Relaxed structures: SrCl2

One point defect at a time was put into SrCl2: Cl vacancy; Sr vacancy; H interstitial. The perfect cell has 24 atoms. Its lattice was held, and the atoms relaxed.

SrCl2 (Fm-3m), relaxed in PBE+D3 (SIESTA):
{"group": "Fm-3m", "cell": {"a": 7.019}, "sites": [["Cl", "8c", 0.25, 0.25, 0.25], ["Sr", "4a", 0, 0, 0]]}

A neutral Cl vacancy in SrCl2 (Fm-3m), 24-atom cell, spin-polarized, relaxed in r2SCAN (our DFT code):
{"group": "F-43m", "cell": {"a": 13.989}, "sites": [["Cl", "4a", 0, 0, 0], ["Cl", "4b", 0, 0, 0.5], ["Cl", "4c", 0.25, 0.25, 0.25], ["Cl", "24f", 0, 0, 0.2497], ["Cl", "24g", 0.0028, 0.25, 0.75], ["Sr", "16e", 0.1246, 0.1246, 0.1246], ["Sr", "16e", 0.1256, 0.1256, 0.6256]]}

A neutral Cl vacancy in SrCl2 (Fm-3m), 24-atom cell, spin-polarized, relaxed in PBEsol (Quantum ESPRESSO):
{"group": "F-43m", "cell": {"a": 13.804}, "sites": [["Cl", "4a", 0, 0, 0], ["Cl", "4b", 0, 0, 0.5], ["Cl", "4c", 0.25, 0.25, 0.25], ["Cl", "24f", 0, 0, 0.2498], ["Cl", "24g", 0.003, 0.25, 0.75], ["Sr", "16e", 0.1246, 0.1246, 0.1246], ["Sr", "16e", 0.1255, 0.1255, 0.6255]]}

A neutral Cl vacancy in SrCl2 (Fm-3m), 24-atom cell, spin-polarized, relaxed in PBE+D3 (SIESTA) (doubtful):
{"group": "F-43m", "cell": {"a": 14.038}, "sites": [["Cl", "4a", 0, 0, 0], ["Cl", "4b", 0, 0, 0.5], ["Cl", "4c", 0.25, 0.25, 0.25], ["Cl", "24f", 0, 0, 0.2493], ["Cl", "24g", 0.0047, 0.25, 0.75], ["Sr", "16e", 0.1243, 0.1243, 0.1243], ["Sr", "16e", 0.1268, 0.1268, 0.6268]]}

A neutral Sr vacancy in SrCl2 (Fm-3m), 24-atom cell, spin-polarized, relaxed in r2SCAN (our DFT code):
{"group": "Fm-3m", "cell": {"a": 13.989}, "sites": [["Cl", "32f", 0.1242, 0.1242, 0.3758], ["Cl", "32f", 0.1285, 0.1285, 0.1285], ["Sr", "4b", 0, 0, 0.5], ["Sr", "24d", 0, 0.25, 0.25]]}

A neutral Sr vacancy in SrCl2 (Fm-3m), 24-atom cell, spin-polarized, relaxed in PBEsol (Quantum ESPRESSO) (doubtful):
{"group": "Fm-3m", "cell": {"a": 13.804}, "sites": [["Cl", "32f", 0.1239, 0.1239, 0.3761], ["Cl", "32f", 0.1288, 0.1288, 0.1288], ["Sr", "4b", 0, 0, 0.5], ["Sr", "24d", 0, 0.25, 0.25]]}

A neutral Sr vacancy in SrCl2 (Fm-3m), 24-atom cell, spin-polarized, relaxed in PBE+D3 (SIESTA):
{"group": "Fm-3m", "cell": {"a": 14.038}, "sites": [["Cl", "32f", 0.1243, 0.1243, 0.3757], ["Cl", "32f", 0.1276, 0.1276, 0.1276], ["Sr", "4b", 0, 0, 0.5], ["Sr", "24d", 0, 0.25, 0.25]]}

A neutral H interstitial in SrCl2 (Fm-3m), 24-atom cell, spin-polarized, relaxed in r2SCAN (our DFT code):
{"group": "Fm-3m", "cell": {"a": 13.989}, "sites": [["Cl", "32f", 0.1249, 0.1249, 0.1249], ["Cl", "32f", 0.1254, 0.1254, 0.3746], ["H", "4b", 0, 0, 0.5], ["Sr", "8c", 0.25, 0.25, 0.25], ["Sr", "24e", 0, 0, 0.2502]]}

A neutral H interstitial in SrCl2 (Fm-3m), 24-atom cell, spin-polarized, relaxed in PBEsol (Quantum ESPRESSO):
{"group": "Fm-3m", "cell": {"a": 13.804}, "sites": [["Cl", "32f", 0.125, 0.125, 0.125], ["Cl", "32f", 0.1253, 0.1253, 0.3747], ["H", "4b", 0, 0, 0.5], ["Sr", "8c", 0.25, 0.25, 0.25], ["Sr", "24e", 0, 0, 0.2503]]}

A neutral H interstitial in SrCl2 (Fm-3m), 24-atom cell, spin-polarized, relaxed in PBE+D3 (SIESTA):
{"group": "Fm-3m", "cell": {"a": 14.038}, "sites": [["Cl", "32f", 0.1249, 0.1249, 0.1249], ["Cl", "32f", 0.1254, 0.1254, 0.3746], ["H", "4b", 0, 0, 0.5], ["Sr", "8c", 0.25, 0.25, 0.25], ["Sr", "24e", 0, 0, 0.2503]]}
